Orthorhombic MgHf4TiNi6 from first principles

This crystal was built from MgTi5Ni6 (Immm) by replacing 80% of the Ti by Hf in an ordered pattern.

Structure relaxed by r2SCAN in the program VASP. Relaxed separately: PBEsol (VASP) and the machine-learned potential MACE-MPA-0.

Computing times, on virtual CPUs of a shared Intel Xeon server
Method | k-points | One run
r2SCAN (VASP) | 8×8×8 | 6.2 min on 16 CPUs
PBEsol (VASP) | 8×8×8 | 3.2 min on 8 CPUs
MACE-MPA-0 | n/a | under 1 s on 1 CPU
One run is the wall time to compute the 12-atom cell from scratch, at fixed geometry with those k-points, plus any analysis of its bands, orbitals and charges, which differs between methods.

The properties listed below are for a state with no moment on Ni. The density of states is a broadened average over interpolated bands, and can be 20% or more from the value at the Fermi level itself.

Orthorhombic, Imm2 (No. 44), with a = 4.373 Å, b = 6.278 Å, c = 13.245 Å
Mg 2a (0, 0, 0.0006)
Hf 2b (0, 1/2, 0.0015), 2a (0, 0, 0.3304), 2b (0, 1/2, 0.3438), 2b (1/2, 0, 0.1562)
Ti 2a (0, 0, 0.6693)
Ni 4d (0, 0.217, 0.5068), 4d (0, 0.256, 0.8144), 4d (0, 0.278, 0.1779)

Property | Method and value
Formation energy (eV/atom) | r2SCAN gives −0.403, PBEsol gives −0.415, MACE-MPA-0 gives −0.416
Volume per atom (Å³) | r2SCAN gives 15.15, PBEsol gives 14.92, MACE-MPA-0 gives 15.61
Bulk modulus (GPa) | MACE-MPA-0 gives 122
Density of states within 0.4 eV of E_F (states/eV per atom) | r2SCAN gives 0.70, PBEsol gives 0.79

It has no band gap in r2SCAN, and the states at the Fermi level are mainly Ni d and Hf d.

At 0 K, MACE-MPA-0 finds no imaginary vibration in a supercell of 48 atoms. Its r2SCAN energy of mixing from MgTi5Ni6 and MgHf5Ni6 in the Immm structure is −3 meV/atom.